Relaxed structures: SnGe3Se8

In SnGe3Se8, a fraction x of the Ge atoms was replaced by Si. Every composition used one cell of 12 atoms with 3 of these sites, and the atoms and the lattice relaxed.

SnGe3Se8 (C2), relaxed in HSE06 (our DFT code):
{"group": "C2", "cell": {"a": 8.596, "b": 9.697, "c": 8.599, "beta": 90.02}, "sites": [["Ge", "2a", 0, 0.0046, 0], ["Ge", "4c", 0.2435, 0.7501, 0.7574], ["Se", "4c", 0.0091, 0.6239, 0.7581], ["Se", "4c", 0.0162, 0.1293, 0.237], ["Se", "4c", 0.2388, 0.8825, 0.9891], ["Se", "4c", 0.2442, 0.864, 0.5148], ["Sn", "2b", 0, 0.4958, 0.5]]}

SnGe3Se8 (C2), relaxed in BEEF-vdW (VASP):
{"group": "C2", "cell": {"a": 8.673, "b": 9.949, "c": 8.674, "beta": 90.01}, "sites": [["Ge", "2a", 0, 0.9956, 0], ["Ge", "4c", 0.2436, 0.2501, 0.2431], ["Se", "4c", 0.0069, 0.3753, 0.2397], ["Se", "4c", 0.0141, 0.871, 0.7608], ["Se", "4c", 0.2412, 0.1175, 0.0095], ["Se", "4c", 0.2421, 0.1362, 0.4877], ["Sn", "2b", 0, 0.5041, 0.5]]}

SnSiGe2Se8 (C2), relaxed in PBEsol (our DFT code):
{"group": "C2", "cell": {"a": 8.294, "b": 9.604, "c": 8.31, "beta": 90.02}, "sites": [["Ge", "4c", 0.2402, 0.7502, 0.7592], ["Se", "4c", 0.0025, 0.6219, 0.2309], ["Se", "4c", 0.0091, 0.127, 0.2379], ["Se", "4c", 0.2333, 0.8612, 0.5053], ["Se", "4c", 0.2397, 0.8893, 0.9973], ["Si", "2a", 0, 0.0072, 0], ["Sn", "2b", 0, 0.4935, 0.5]]}

SnSiGe2Se8 (C2), relaxed in r2SCAN (our DFT code):
{"group": "C2", "cell": {"a": 8.499, "b": 9.584, "c": 8.525, "beta": 90.05}, "sites": [["Ge", "4c", 0.241, 0.7502, 0.7601], ["Se", "4c", 0.0045, 0.622, 0.7622], ["Se", "4c", 0.0143, 0.1276, 0.2312], ["Se", "4c", 0.2334, 0.8883, 0.9925], ["Se", "4c", 0.2401, 0.8615, 0.5131], ["Si", "2a", 0, 0.0068, 0], ["Sn", "2b", 0, 0.4939, 0.5]]}

SnSiGe2Se8 (C2), relaxed in BEEF-vdW (VASP):
{"group": "C2", "cell": {"a": 8.633, "b": 9.806, "c": 8.66, "beta": 90.03}, "sites": [["Ge", "4c", 0.2406, 0.7502, 0.7608], ["Se", "4c", 0.0036, 0.6227, 0.7617], ["Se", "4c", 0.0145, 0.1267, 0.2298], ["Se", "4c", 0.2322, 0.8894, 0.9929], ["Se", "4c", 0.2407, 0.8607, 0.5132], ["Si", "2a", 0, 0.007, 0], ["Sn", "2b", 0, 0.4937, 0.5]]}

SnSi2GeSe8 (C2), relaxed in PBEsol (our DFT code):
{"group": "C2", "cell": {"a": 8.302, "b": 9.476, "c": 8.308, "beta": 90.03}, "sites": [["Ge", "2a", 0, 0.005, 0], ["Se", "4c", 0.0074, 0.6276, 0.7686], ["Se", "4c", 0.016, 0.1333, 0.2469], ["Se", "4c", 0.2333, 0.8601, 0.513], ["Se", "4c", 0.2485, 0.8788, 0.989], ["Si", "4c", 0.2424, 0.75, 0.7564], ["Sn", "2b", 0, 0.4953, 0.5]]}

SnSi2GeSe8 (C2), relaxed in r2SCAN (our DFT code):
{"group": "C2", "cell": {"a": 8.477, "b": 9.505, "c": 8.484, "beta": 90.03}, "sites": [["Ge", "2a", 0, 0.0047, 0], ["Se", "4c", 0.0132, 0.6274, 0.7625], ["Se", "4c", 0.021, 0.133, 0.2407], ["Se", "4c", 0.2397, 0.8607, 0.5191], ["Se", "4c", 0.2426, 0.8787, 0.9843], ["Si", "4c", 0.2429, 0.75, 0.7569], ["Sn", "2b", 0, 0.4957, 0.5]]}

SnSi2GeSe8 (C2), relaxed in BEEF-vdW (VASP):
{"group": "C2", "cell": {"a": 8.605, "b": 9.7, "c": 8.609, "beta": 90.03}, "sites": [["Ge", "2a", 0, 0.0044, 0], ["Se", "4c", 0.0141, 0.6288, 0.7625], ["Se", "4c", 0.0222, 0.1332, 0.2413], ["Se", "4c", 0.2398, 0.8598, 0.5202], ["Se", "4c", 0.2433, 0.878, 0.9833], ["Si", "4c", 0.2432, 0.75, 0.757], ["Sn", "2b", 0, 0.4959, 0.5]]}

SnSi3Se8 (C2), relaxed in PBEsol (our DFT code):
{"group": "C2", "cell": {"a": 8.304, "b": 9.333, "c": 8.323, "beta": 90.08}, "sites": [["Se", "4c", 0.0052, 0.626, 0.7691], ["Se", "4c", 0.0172, 0.131, 0.2379], ["Se", "4c", 0.2327, 0.8577, 0.5143], ["Se", "4c", 0.2398, 0.8849, 0.9902], ["Si", "2a", 0, 0.0071, 0], ["Si", "4c", 0.2401, 0.7502, 0.7594], ["Sn", "2b", 0, 0.4934, 0.5]]}

SnSi3Se8 (C2), relaxed in r2SCAN (our DFT code):
{"group": "C2", "cell": {"a": 8.453, "b": 9.394, "c": 8.478, "beta": 90.09}, "sites": [["Se", "4c", 0.0109, 0.6254, 0.7635], ["Se", "4c", 0.0215, 0.1313, 0.2322], ["Se", "4c", 0.2346, 0.8845, 0.9857], ["Se", "4c", 0.2386, 0.8584, 0.5201], ["Si", "2a", 0, 0.0068, 0], ["Si", "4c", 0.2405, 0.7501, 0.7599], ["Sn", "2b", 0, 0.4937, 0.5]]}

SnSi3Se8 (C2), relaxed in BEEF-vdW (VASP):
{"group": "C2", "cell": {"a": 8.559, "b": 9.559, "c": 8.592, "beta": 90.09}, "sites": [["Se", "4c", 0.0109, 0.6266, 0.7641], ["Se", "4c", 0.0223, 0.131, 0.2316], ["Se", "4c", 0.2343, 0.8848, 0.9859], ["Se", "4c", 0.2381, 0.8572, 0.5216], ["Si", "2a", 0, 0.0068, 0], ["Si", "4c", 0.2404, 0.7501, 0.761], ["Sn", "2b", 0, 0.4936, 0.5]]}
